Crystal record: Pb4SnSe5 (Immm)

The starting structure is a calculated one from the Alexandria database (agm006089382).

r2SCAN: meta-GGA DFT (VASP), gave the structure
HSE06: hybrid DFT (VASP), at the r2SCAN geometry
PBEsol: plane-wave DFT (VASP), relaxed for itself

Computing times, on virtual CPUs of a shared Intel Xeon server
Method | k-points | One run
r2SCAN (VASP) | 6×6×6 | not given
r2SCAN (GPAW) | 6×6×6 | 19 min on 8 CPUs
PBEsol (VASP) | 6×6×6 | not given
HSE06 (VASP) | 3×3×3 | not given
One run is the wall time to compute the 10-atom cell from scratch, at fixed geometry with those k-points, plus any analysis of its bands, orbitals and charges, which differs between methods.

Spin-orbit coupling is left out of the properties listed below, though the crystal holds Pb.

Band gap (eV): r2SCAN gives 0.35, HSE06 gives 0.48, PBEsol gives 0.00
Formation energy (eV/atom): r2SCAN gives −0.625, PBEsol gives −0.520
Volume per atom (Å³): r2SCAN gives 29.06, PBEsol gives 27.98
Bulk modulus (GPa): PBEsol gives 54
Shear modulus (GPa): PBEsol gives 30
Debye temperature from elasticity (K): PBEsol gives 211

In r2SCAN the gap is direct; the valence edge is mainly Se p and Pb s; the conduction edge is mainly Pb p and Se s.

The measured band gap is 0.02 eV at 4 K (Krizman et al., 2018; on samples of about this composition whose sites are disordered), while HSE06 gives 0.48 eV.

The polar vibrations of monochalcogenides of Ge, Sn or Pb are sensitive to the pseudopotential, the basis and, with a narrow gap or none, the k-mesh. Under one functional, two programs can differ on them by tens of cm⁻¹, and even on whether the cell is stable, so a difference between methods needn't come from the functional. At 0 K, PBEsol finds no imaginary vibration at the zone centre, though the machine-learned potential PET-OMat-S finds it unstable, with imaginary vibration at the zone centre (down to 50i cm⁻¹).

{"space_group": "Immm (No. 71)", "abc_angstrom": [4.346, 6.151, 21.746], "angles": [90, 90, 90], "sites": [["Se", "2d", 0, 0.5, 0], ["Se", "4j", 0.5, 0, 0.0968], ["Se", "4j", 0, 0.5, 0.2009], ["Sn", "2a", 0, 0, 0], ["Pb", "4i", 0, 0, 0.1988], ["Pb", "4i", 0, 0, 0.4003]]}

Sn has 6 Se at 3.03 to 3.08 Å; Pb has 6 Se at 3.07 to 3.10 Å.